Relaxed structures: Nb3Sn

The amount of Zn in Nb3Sn was varied, by putting it in place of one Sn atom in cells of 32 and 16 atoms. In each cell the atoms and the lattice relaxed.

Zn substituting for Sn in Nb3Sn (Pm-3n), 12.5% Zn, relaxed in r2SCAN (VASP):
{"group": "Im-3", "cell": {"a": 10.568}, "sites": [["Nb", "24g", 0, 0.1226, 0.2451], ["Nb", "24g", 0, 0.3742, 0.2503], ["Sn", "6b", 0, 0, 0.5], ["Sn", "8c", 0.25, 0.25, 0.25], ["Zn", "2a", 0, 0, 0]]}

Zn substituting for Sn in Nb3Sn (Pm-3n), 12.5% Zn, relaxed in PBEsol (VASP):
{"group": "Im-3", "cell": {"a": 10.475}, "sites": [["Nb", "24g", 0, 0.1228, 0.2449], ["Nb", "24g", 0, 0.3746, 0.2503], ["Sn", "6b", 0, 0, 0.5], ["Sn", "8c", 0.25, 0.25, 0.25], ["Zn", "2a", 0, 0, 0]]}

Zn substituting for Sn in Nb3Sn (Pm-3n), 25% Zn, relaxed in r2SCAN (VASP):
{"group": "Fm-3", "cell": {"a": 10.532}, "sites": [["Nb", "48h", 0, 0.2432, 0.1226], ["Sn", "4b", 0, 0, 0.5], ["Sn", "8c", 0.25, 0.25, 0.25], ["Zn", "4a", 0, 0, 0]]}

Zn substituting for Sn in Nb3Sn (Pm-3n), 25% Zn, relaxed in PBEsol (VASP):
{"group": "Fm-3", "cell": {"a": 10.441}, "sites": [["Nb", "48h", 0, 0.2433, 0.1225], ["Sn", "4b", 0, 0, 0.5], ["Sn", "8c", 0.25, 0.25, 0.25], ["Zn", "4a", 0, 0, 0]]}
